TbMnGe (Pnma)

The starting structure is Materials Project mp-21154.

Method
VASP relaxed the atoms and the lattice in PBE, with PBE PAW potentials (Mn_pv, Ge_d, Tb_3), a 520 eV cutoff, Gaussian smearing of 0.1 eV and 4×6×4 k-points along the computed cell's own vectors. The spins are collinear and spin–orbit coupling is left out, so no moment has an orbital part. An atom's moment is the part within a sphere round it, so the atoms' moments needn't add up to the cell's. In a test, such moments on V to Ni lay typically 0.2 to 0.4 μB from measured ordered moments. In a test, a search of spin orders like the one below ended with antiparallel spins for three in four known antiferromagnets, and with parallel ones for seven in eight ferromagnets.

Computing times, on virtual CPUs of a shared Intel Xeon server
Method | k-points | Work | Runs | Total CPU time
PBE (VASP) | 4×6×4 | 1 cell of 12 atoms, relaxed | 12 | 8.3 h
A total includes any relaxation, mostly from another method's geometry, and further runs for band edges, spin states, other properties or references, whose cells and meshes can differ.

The 4f electrons of Tb are frozen in the core, as in Tb³⁺, so no computed moment includes theirs. By Hund's rules the free ion has 9 μB, from spin and orbit together, and a crystal's field can lower that. The PBE formation energy is against the pure elements, each relaxed by the same method, and has no fitted corrections. In a test on known compounds, such values lay typically 0.05 eV per atom from measured enthalpies, and over 0.18 in one case of ten. It doesn't show whether the crystal is stable against other compounds.

Structure
The crystal is orthorhombic (Pnma). Its 12-atom cell in extended XYZ format, in Å:
12
Lattice="7.0615 0 0 0 4.1698 0 0 0 7.9556" pbc="T T T"
Mn 2.526 3.127 4.462
Mn 1.005 1.042 0.485
Mn 6.057 3.127 7.471
Mn 4.535 1.042 3.493
Ge 1.971 1.042 3.058
Ge 1.56 3.127 7.036
Ge 5.502 1.042 0.92
Ge 5.09 3.127 4.897
Tb 3.648 1.042 6.483
Tb 3.413 3.127 1.472
Tb 0.118 1.042 5.45
Tb 6.944 3.127 2.506

Spin moments in μB, without the 4f electrons of Tb, in the same order of atoms:
PBE: 3.26 −3.26 3.26 −3.26 0.00 0.00 0.00 0.00 −0.07 0.07 −0.07 0.07

Results
Property | Method and value
Net spin moment of the 12-atom cell, without the 4f electrons of Tb | PBE gives 0.00 μB
Formation energy | PBE gives −0.523 eV/atom
Volume | PBE gives 19.52 Å³ per atom

In PBE the state given has antiparallel spins that cancel, and no gap or one of under 0.1 eV. Its spins started with sizes of 4 μB on Mn. The crystal was first relaxed from a start with parallel spins, and two other patterns of signs were then tried at that geometry. The lower lay 128 meV per atom of Mn below the first state, so it was relaxed in its turn and is the one given. The first had parallel spins, with a net moment of 11.48 μB for this cell. An order that wasn't tried may lie lower. The relaxation kept the symmetry of the atoms and their starting spins. Any distortions of under 0.02 Å were then averaged out.